Computed properties of Hf3Ti3Au2 (Pmmm)

This crystal was modelled from Zr3Au (P4/mmm) by replacing Zr by Hf, then making a 1 + 1 superlattice of Hf and Ti (110) planes.

Structure relaxed by r2SCAN in the program VASP. Relaxed separately: PBEsol (VASP) and the machine-learned potential PET-OMat-S.

Computing times, on virtual CPUs of a shared Intel Xeon server
Method | k-points | One run
r2SCAN (VASP) | 9×9×5 | not given
r2SCAN (GPAW) | 9×9×5 | 3.3 min on 8 CPUs
PBEsol (VASP) | 9×9×5 | not given
MGGAC (VASP) | 9×9×5 | not given
SCAN (VASP) | 9×9×5 | not given
PET-OMat-S | n/a | under 1 s on 1 CPU
One run is the wall time to compute the 8-atom cell from scratch, at fixed geometry with those k-points, plus any analysis of its bands, orbitals and charges, which differs between methods.

The density of states is a broadened average over interpolated bands, and can be 20% or more from the value at the Fermi level itself.

Property | Method and value
Formation energy (eV/atom) | r2SCAN gives −0.264, PBEsol gives −0.265, PET-OMat-S gives −0.254
Volume per atom (Å³) | r2SCAN gives 18.88, PBEsol gives 18.30, PET-OMat-S gives 19.11
Bulk modulus (GPa) | PET-OMat-S gives 119
Density of states within 0.4 eV of E_F (states/eV per atom) | r2SCAN gives 0.89, PBEsol gives 0.91

It has no band gap in r2SCAN, and the states at the Fermi level are mainly Ti d and Hf d.

At 0 K, PET-OMat-S finds no imaginary vibration in a supercell of 32 atoms.

The crystal is orthorhombic (Pmmm). Its primitive cell in POSCAR format:
Hf3Ti3Au2
1.0
0 4.3603 0
0 0 4.3128
8.0318 0 0
Ti Hf Au
3 3 2
Direct
0 0 0
0.5 0 0.7439
0.5 0 0.2561
0.5 0.5 0
0 0.5 0.7395
0 0.5 0.2605
0 0 0.5
0.5 0.5 0.5